Relaxed structures: KCuS

In KCuS, one S atom in 8 was replaced by Te or I. All runs used one cell of 24 atoms, in which the atoms and the lattice relaxed.

Te substituting for S in KCuS (Pnma), 1 in 8, relaxed in HSE06:
24
Lattice="0.0099 5.414 6.3392 0.0099 -5.414 6.3392 10.97 0 0.0172" pbc="T T T"
S 6.557 -1.33 1.777
K 1.368 1.354 2.971
Cu 5.551 -0.011 3.154
K 9.321 -1.361 3.33
Te 4.271 1.354 4.732
S 10.061 -4.061 4.897
S 9.923 1.354 4.991
Cu 0.01 -2.703 6.283
Cu 10.93 0.002 6.344
Cu 10.93 2.705 6.344
K 7.244 -4.061 6.431
K 3.834 -1.62 6.395
K 3.834 4.327 6.395
K 7.226 1.354 6.594
S 0.93 -1.356 7.696
S 0.93 4.063 7.696
S 6.566 -1.377 8.116
K 1.735 1.354 9.291
Cu 5.561 -2.696 9.494
Cu 5.58 -0.018 9.485
Cu 5.58 2.725 9.485
K 9.331 -1.346 9.669
S 4.601 1.354 10.835
Cu 0.02 -0.004 12.623

Te substituting for S in KCuS (Pnma), 1 in 8, relaxed in PBEsol:
24
Lattice="0.0083 5.2246 6.2501 0.0083 -5.2246 6.2501 10.8998 0 0.0143" pbc="T T T"
S 6.521 -1.271 1.724
K 1.362 1.306 2.968
Cu 5.519 0.009 3.099
K 9.242 -1.312 3.253
Te 4.225 1.306 4.692
S 10.004 -3.918 4.797
S 9.837 1.306 4.898
Cu 0.014 -2.608 6.197
K 7.219 -3.918 6.3
Cu 10.852 0.004 6.253
Cu 10.852 2.608 6.253
K 3.796 -1.591 6.353
K 3.796 4.203 6.353
K 7.176 1.306 6.466
S 0.928 -1.301 7.614
S 0.928 3.913 7.614
S 6.529 -1.341 7.974
K 1.746 1.306 9.186
Cu 5.528 -2.621 9.349
Cu 5.549 -0.021 9.343
Cu 5.549 2.633 9.343
K 9.25 -1.3 9.503
S 4.571 1.306 10.693
Cu 0.022 -0.004 12.448

Te substituting for S in KCuS (Pnma), 1 in 8, relaxed in r2SCAN:
24
Lattice="0.0126 5.2679 6.207 0.0126 -5.2679 6.207 11.1423 0 0.0213" pbc="T T T"
S 6.692 -1.281 1.737
K 1.356 1.317 2.965
Cu 5.654 0.011 3.09
K 9.473 -1.327 3.206
Te 4.29 1.317 4.634
S 10.212 -3.951 4.778
S 10.028 1.317 4.888
Cu 0.02 -2.628 6.146
K 7.372 -3.951 6.237
Cu 11.084 0.005 6.217
Cu 11.084 2.629 6.217
K 3.907 -1.605 6.353
K 7.301 1.317 6.393
K 3.907 4.239 6.353
S 0.973 -1.308 7.538
S 0.973 3.942 7.538
S 6.704 -1.353 7.944
K 1.778 1.317 9.145
Cu 5.667 -2.645 9.297
Cu 5.688 -0.023 9.291
Cu 5.688 2.657 9.291
K 9.486 -1.307 9.413
S 4.668 1.317 10.614
Cu 0.032 -0.006 12.353

Te substituting for S in KCuS (Pnma), 1 in 8, relaxed in r2SCAN+D3(BJ)-ATM (doubtful: it relaxed to a cell whose proportions differ from the given one's by over 8%):
24
Lattice="0.0259 5.2323 5.9444 0.0259 -5.2323 5.9444 11.3618 0 0.0434" pbc="T T T"
S 6.886 -1.268 1.689
K 1.361 1.308 2.889
Cu 5.792 -2.593 2.976
K 9.7 -1.311 3.015
Cu 5.793 0.013 3.005
Cu 5.793 2.603 3.005
Te 4.321 1.308 4.454
S 10.357 -3.924 4.577
S 10.173 1.308 4.708
K 7.493 -3.924 5.919
Cu 0.031 -2.609 5.864
Cu 11.31 0.005 5.971
Cu 11.31 2.611 5.971
K 7.409 1.308 6.07
K 4.032 -1.601 6.186
K 4.032 4.217 6.186
S 1.07 -1.299 7.198
S 1.07 3.916 7.198
S 6.912 -1.348 7.634
K 1.806 1.308 8.808
Cu 5.818 -0.023 8.92
K 9.726 -1.305 8.96
S 4.712 1.308 10.174
Cu 0.057 -0.007 11.808

I substituting for S in KCuS (Pnma), 1 in 8, spin-polarized, relaxed in HSE06:
24
Lattice="0.0144 5.407 6.5908 0.0144 -5.407 6.5908 10.6173 0 0.0116" pbc="T T T"
S 6.318 -1.411 1.853
Cu 5.166 0.144 2.848
K 1.546 1.352 3.03
K 8.984 -1.33 3.558
S 9.773 -4.055 5.13
I 4.338 1.352 5.149
S 9.787 1.352 5.154
Cu 10.609 -2.707 6.597
K 3.666 -1.719 6.638
Cu 0.032 -0.004 6.587
Cu 0.032 2.707 6.587
K 3.666 4.422 6.638
K 6.985 -4.055 6.728
K 7.244 1.352 7.046
S 0.838 -1.365 8.054
S 0.838 4.069 8.054
S 6.332 -1.293 8.444
Cu 5.18 -2.848 9.438
K 1.677 1.352 9.631
Cu 5.356 -0.014 9.868
Cu 5.356 2.717 9.868
K 8.998 -1.374 10.148
S 4.437 1.352 11.263
Cu 10.623 0.003 13.188

I substituting for S in KCuS (Pnma), 1 in 8, spin-polarized, relaxed in PBEsol:
24
Lattice="-0.0066 5.2194 6.5668 -0.0066 -5.2194 6.5668 10.3922 0 -0.0214" pbc="T T T"
Cu 10.36 0.002 -0.015
S 6.129 -1.38 1.766
Cu 5.067 0.124 2.85
K 1.575 1.305 3.01
K 8.716 -1.286 3.536
S 9.618 1.305 5.045
S 9.575 -3.915 5.052
I 4.325 1.305 5.088
Cu 10.353 -2.612 6.552
K 3.499 -1.652 6.602
Cu 0.018 -0.001 6.558
Cu 0.018 2.611 6.558
K 3.499 4.262 6.602
K 6.845 -3.915 6.709
K 7.174 1.305 7.005
S 0.742 -1.31 8.075
S 0.742 3.92 8.075
S 6.122 -1.23 8.333
Cu 5.06 -2.734 9.417
K 1.653 1.305 9.591
Cu 5.202 -0.001 9.794
Cu 5.202 2.61 9.794
K 8.709 -1.323 10.103
S 4.342 1.305 11.248

I substituting for S in KCuS (Pnma), 1 in 8, spin-polarized, relaxed in r2SCAN:
24
Lattice="-0.0046 5.2642 6.6484 -0.0046 -5.2642 6.6484 10.4425 0 -0.0185" pbc="T T T"
Cu 10.414 0.003 -0.007
S 6.173 -1.377 1.804
Cu 5.042 0.137 2.833
K 1.585 1.316 3.056
K 8.76 -1.292 3.609
S 9.644 -3.948 5.13
S 9.674 1.316 5.136
I 4.347 1.316 5.176
Cu 10.409 -2.635 6.641
Cu 0.018 -0.003 6.649
Cu 0.018 2.635 6.649
K 3.519 -1.675 6.668
K 3.519 4.308 6.668
K 6.895 -3.948 6.802
K 7.208 1.316 7.117
S 0.738 -1.323 8.171
S 0.738 3.955 8.171
S 6.168 -1.255 8.453
Cu 5.037 -2.769 9.481
K 1.668 1.316 9.692
Cu 5.24 -0.011 9.911
Cu 5.24 2.643 9.911
K 8.756 -1.34 10.258
S 4.386 1.316 11.36

I substituting for S in KCuS (Pnma), 1 in 8, spin-polarized, relaxed in r2SCAN+D3(BJ)-ATM:
24
Lattice="-0.0065 5.243 6.5866 -0.0065 -5.243 6.5866 10.2854 0 -0.0212" pbc="T T T"
Cu 10.256 0.003 -0.009
S 6.078 -1.365 1.757
Cu 4.956 0.134 2.811
K 1.576 1.311 3.02
K 8.601 -1.285 3.596
S 9.506 -3.932 5.055
S 9.53 1.311 5.065
I 4.29 1.311 5.152
Cu 10.25 -2.624 6.578
K 3.445 -1.67 6.583
Cu 0.023 -0.004 6.585
Cu 0.023 2.625 6.585
K 3.445 4.291 6.583
K 6.808 -3.932 6.749
K 7.13 1.311 7.076
S 0.717 -1.317 8.12
S 0.717 3.939 8.12
S 6.071 -1.256 8.344
Cu 4.949 -2.755 9.398
K 1.661 1.311 9.582
Cu 5.158 -0.018 9.812
Cu 5.158 2.639 9.812
K 8.595 -1.337 10.183
S 4.327 1.311 11.266
